Relaxed structures: HgAl2S4

In HgAl2S4, every Hg atom was replaced by Mg, Zn or Cd. Each began in the structure of HgAl2S4, and the atoms and the lattice relaxed within its symmetry.

HgAl2S4 (Fd-3m), relaxed in PW91 (GPAW):
{"group": "Fd-3m", "origin": 2, "cell": {"a": 10.403}, "sites": [["Al", "16d", 0, 0, 0.5], ["Hg", "8a", 0.125, 0.125, 0.125], ["S", "32e", 0.0154, 0.0154, 0.7346]]}

HgAl2S4 (Fd-3m), relaxed in LDA (SIESTA):
{"group": "Fd-3m", "origin": 2, "cell": {"a": 10.216}, "sites": [["Al", "16d", 0, 0, 0.5], ["Hg", "8a", 0.125, 0.125, 0.125], ["S", "32e", 0.0144, 0.0144, 0.7356]]}

MgAl2S4 (Fd-3m), relaxed in PW91 (GPAW):
{"group": "Fd-3m", "origin": 2, "cell": {"a": 10.239}, "sites": [["Al", "16d", 0, 0, 0.5], ["Mg", "8a", 0.125, 0.125, 0.125], ["S", "32e", 0.0119, 0.0119, 0.7381]]}

MgAl2S4 (Fd-3m), relaxed in LDA (SIESTA):
{"group": "Fd-3m", "origin": 2, "cell": {"a": 10.119}, "sites": [["Al", "16d", 0, 0, 0.5], ["Mg", "8a", 0.125, 0.125, 0.125], ["S", "32e", 0.0119, 0.0119, 0.7381]]}

ZnAl2S4 (Fd-3m), relaxed in PW91 (GPAW):
{"group": "Fd-3m", "origin": 2, "cell": {"a": 10.084}, "sites": [["Al", "16d", 0, 0, 0.5], ["S", "32e", 0.0096, 0.0096, 0.7404], ["Zn", "8a", 0.125, 0.125, 0.125]]}

ZnAl2S4 (Fd-3m), relaxed in LDA (SIESTA):
{"group": "Fd-3m", "origin": 2, "cell": {"a": 9.931}, "sites": [["Al", "16d", 0, 0, 0.5], ["S", "32e", 0.0088, 0.0088, 0.7412], ["Zn", "8a", 0.125, 0.125, 0.125]]}

CdAl2S4 (Fd-3m), relaxed in PW91 (GPAW):
{"group": "Fd-3m", "origin": 2, "cell": {"a": 10.359}, "sites": [["Al", "16d", 0, 0, 0.5], ["Cd", "8a", 0.125, 0.125, 0.125], ["S", "32e", 0.0144, 0.0144, 0.7356]]}

CdAl2S4 (Fd-3m), relaxed in LDA (SIESTA):
{"group": "Fd-3m", "origin": 2, "cell": {"a": 10.199}, "sites": [["Al", "16d", 0, 0, 0.5], ["Cd", "8a", 0.125, 0.125, 0.125], ["S", "32e", 0.0138, 0.0138, 0.7362]]}
